Relaxed structures: Hf5N5O2

In Hf5N5O2, every N atom was replaced by C, P or As. Each began in the structure of Hf5N5O2, and the atoms and the lattice relaxed within its symmetry.

Hf5N5O2 (C2/m), relaxed in PBEsol (VASP):
{"group": "C2/m", "cell": {"a": 10.308, "b": 3.042, "c": 9.016, "beta": 105.66}, "sites": [["Hf", "2a", 0, 0, 0], ["Hf", "4i", 0.1128, 0, 0.4228], ["Hf", "4i", 0.2025, 0.5, 0.8088], ["N", "2d", 0, 0.5, 0.5], ["N", "4i", 0.157, 0.5, 0.053], ["N", "4i", 0.2369, 0.5, 0.3521], ["O", "4i", 0.0448, 0, 0.7869]]}

Hf5N5O2 (C2/m), relaxed in AM05 (SIESTA):
{"group": "C2/m", "cell": {"a": 10.329, "b": 3.048, "c": 9.034, "beta": 105.61}, "sites": [["Hf", "2a", 0, 0, 0], ["Hf", "4i", 0.1127, 0, 0.4229], ["Hf", "4i", 0.2028, 0.5, 0.8088], ["N", "2d", 0, 0.5, 0.5], ["N", "4i", 0.1569, 0.5, 0.0529], ["N", "4i", 0.237, 0.5, 0.3521], ["O", "4i", 0.0451, 0, 0.7869]]}

Hf5C5O2 (C2/m), relaxed in PBEsol (VASP):
{"group": "C2/m", "cell": {"a": 10.835, "b": 3.251, "c": 8.798, "beta": 114.06}, "sites": [["C", "2d", 0, 0.5, 0.5], ["C", "4i", 0.1559, 0.5, 0.1389], ["C", "4i", 0.2199, 0.5, 0.324], ["Hf", "2a", 0, 0, 0], ["Hf", "4i", 0.1138, 0, 0.4306], ["Hf", "4i", 0.1776, 0.5, 0.7659], ["O", "4i", 0.06, 0, 0.8055]]}

Hf5C5O2 (C2/m), relaxed in AM05 (SIESTA):
{"group": "C2/m", "cell": {"a": 10.848, "b": 3.253, "c": 8.827, "beta": 114.08}, "sites": [["C", "2d", 0, 0.5, 0.5], ["C", "4i", 0.1559, 0.5, 0.1376], ["C", "4i", 0.2191, 0.5, 0.3247], ["Hf", "2a", 0, 0, 0], ["Hf", "4i", 0.1134, 0, 0.4305], ["Hf", "4i", 0.1785, 0.5, 0.7655], ["O", "4i", 0.0601, 0, 0.8056]]}

Hf5P5O2 (C2/m), relaxed in PBEsol (VASP):
{"group": "C2/m", "cell": {"a": 11.378, "b": 3.491, "c": 10.118, "beta": 106.68}, "sites": [["Hf", "2a", 0, 0, 0], ["Hf", "4i", 0.1055, 0, 0.3882], ["Hf", "4i", 0.1669, 0.5, 0.7935], ["O", "4i", 0.0347, 0, 0.7979], ["P", "2d", 0, 0.5, 0.5], ["P", "4i", 0.1735, 0.5, 0.0586], ["P", "4i", 0.2463, 0, 0.648]]}

Hf5P5O2 (C2/m), relaxed in AM05 (SIESTA):
{"group": "C2/m", "cell": {"a": 11.392, "b": 3.495, "c": 10.119, "beta": 106.73}, "sites": [["Hf", "2a", 0, 0, 0], ["Hf", "4i", 0.1057, 0, 0.3885], ["Hf", "4i", 0.168, 0.5, 0.7933], ["O", "4i", 0.0351, 0, 0.7977], ["P", "2d", 0, 0.5, 0.5], ["P", "4i", 0.1733, 0.5, 0.0579], ["P", "4i", 0.2465, 0, 0.6478]]}

Hf5As5O2 (C2/m), relaxed in PBEsol (VASP):
{"group": "C2/m", "cell": {"a": 12.265, "b": 3.451, "c": 9.635, "beta": 100.24}, "sites": [["As", "2d", 0, 0.5, 0.5], ["As", "4i", 0.1646, 0.5, 0.1007], ["As", "4i", 0.2204, 0, 0.6045], ["Hf", "2a", 0, 0, 0], ["Hf", "4i", 0.1062, 0, 0.3333], ["Hf", "4i", 0.1575, 0.5, 0.792], ["O", "4i", 0.0505, 0, 0.8035]]}

Hf5As5O2 (C2/m), relaxed in AM05 (SIESTA):
{"group": "C2/m", "cell": {"a": 12.287, "b": 3.457, "c": 9.656, "beta": 100.16}, "sites": [["As", "2d", 0, 0.5, 0.5], ["As", "4i", 0.1642, 0.5, 0.0997], ["As", "4i", 0.2194, 0, 0.605], ["Hf", "2a", 0, 0, 0], ["Hf", "4i", 0.1068, 0, 0.3339], ["Hf", "4i", 0.158, 0.5, 0.7921], ["O", "4i", 0.0502, 0, 0.8033]]}

Hf5C5O2 (C2/m), held on the lattice of Hf5N5O2, relaxed in PBEsol (VASP):
{"group": "C2/m", "cell": {"a": 10.308, "b": 3.042, "c": 9.016, "beta": 105.66}, "sites": [["C", "2d", 0, 0.5, 0.5], ["C", "4i", 0.1637, 0.5, 0.138], ["C", "4i", 0.2184, 0.5, 0.3179], ["Hf", "2a", 0, 0, 0], ["Hf", "4i", 0.1159, 0, 0.4279], ["Hf", "4i", 0.1739, 0.5, 0.7717], ["O", "4i", 0.0379, 0, 0.7903]]}

Hf5C5O2 (C2/m), held on the lattice of Hf5N5O2, relaxed in AM05 (SIESTA):
{"group": "C2/m", "cell": {"a": 10.329, "b": 3.048, "c": 9.034, "beta": 105.61}, "sites": [["C", "2d", 0, 0.5, 0.5], ["C", "4i", 0.1633, 0.5, 0.1364], ["C", "4i", 0.218, 0.5, 0.3186], ["Hf", "2a", 0, 0, 0], ["Hf", "4i", 0.1158, 0, 0.428], ["Hf", "4i", 0.1749, 0.5, 0.7718], ["O", "4i", 0.0383, 0, 0.7905]]}
